Relaxed structures from a DFT study of La on Si's site in HfSiO4 (I41/amd)

They can include metastable forms and reference structures, such as a clean host or a free molecule. Learned potentials proposed many of the starting structures, and made any amorphous part.

A periodic cell (Hf16LaO64Si15, charge +3, atomic moments summing to 1.8 μB), relaxed in r2SCAN:
96
Lattice="6.5812 -6.5812 5.9708 6.5812 6.5812 5.9708 -6.5812 -6.5812 5.9708" pbc="T T T"
O -1.218 -1.705 2.646
O 1.186 -1.578 2.634
Si -0.013 -1.655 3.746
O 1.417 1.119 3.679
Hf 3.493 1.555 3.876
O 3.272 -2.9 4.125
O 3.341 -0.48 4.159
O 0.015 -2.888 4.796
O -0.079 -0.473 4.871
Hf 0.015 -4.927 5.219
Si 3.25 -1.699 5.22
O 4.486 -5.05 5.572
O -2.15 -4.938 5.596
O 2.064 -4.93 5.62
O 4.599 1.627 5.686
O 2.155 1.67 5.772
O -4.735 -4.962 5.964
O 2.044 -1.677 6.311
O 4.467 -1.596 6.276
Hf 6.496 -1.475 6.536
Si -3.279 -4.997 6.739
Si 3.288 -4.968 6.69
O 6.122 -3.56 6.746
Hf -0.012 -1.66 6.747
Hf 6.566 4.813 6.749
Si 3.389 1.64 6.785
O -0.014 -6.122 7.105
O -0.019 -3.702 7.121
O 6.626 0.474 7.09
O 6.63 2.856 7.127
O -3.205 -6.186 7.827
O 3.188 -6.17 7.782
O -3.315 -3.755 7.832
O 3.349 -3.75 7.776
O 3.362 0.416 7.84
O 3.397 2.858 7.841
O 5.757 -5.877 7.981
Hf -3.284 -8.256 8.188
Hf 3.278 -8.231 8.199
Si 0.022 -4.914 8.185
La 7.435 -4.075 8.236
Hf 3.275 -1.664 8.213
Si 6.617 1.639 8.212
O -1.219 -8.158 8.546
O 1.219 -8.133 8.547
O 7.773 -1.656 8.57
O 5.355 -1.598 8.579
O -1.204 -1.58 8.675
O 1.212 -1.581 8.669
O 5.376 -5.26 9.09
O -1.149 -4.899 9.305
O 1.231 -4.899 9.27
O 5.403 1.622 9.285
O 7.821 1.613 9.28
Si 0.001 -8.122 9.598
Hf 3.227 -4.967 9.661
Si 6.542 -1.614 9.673
Hf 3.353 1.631 9.668
Hf 9.861 1.619 9.673
Si 0.011 -1.549 9.769
O 3.242 -9.483 10.13
O 3.286 -7.039 10.115
O 3.291 -2.875 10.082
O 9.839 -2.914 10.105
O 9.849 -0.466 10.083
O 3.252 -0.419 10.145
O 6.619 -3.026 10.517
O 0.026 -9.356 10.612
O -0.008 -6.926 10.707
O 0.012 -2.816 10.804
O 6.577 -0.47 10.797
O -0.008 -0.369 10.933
Hf -0.079 -11.374 11.022
Si 3.267 -8.262 11.198
Hf 0.085 -4.873 11.176
Si 3.279 -1.668 11.184
Si 9.858 -1.681 11.179
Hf 6.683 -5.019 11.32
O 4.568 -4.94 11.51
O 2.124 -4.936 11.577
O 4.525 -1.701 12.224
O 8.637 -1.698 12.243
O 2.034 -8.276 12.27
O 4.483 -8.264 12.297
O 2.07 -1.657 12.289
O 11.082 -1.656 12.266
Si 3.37 -4.933 12.633
Hf 6.582 -1.609 12.673
O 6.626 -6.142 13.128
O 6.624 -3.696 13.069
O 3.342 -6.154 13.718
O 3.33 -3.733 13.728
Hf 3.351 -8.178 14.177
Si 6.633 -4.893 14.165
O 5.38 -4.903 15.2
O 7.831 -4.904 15.271
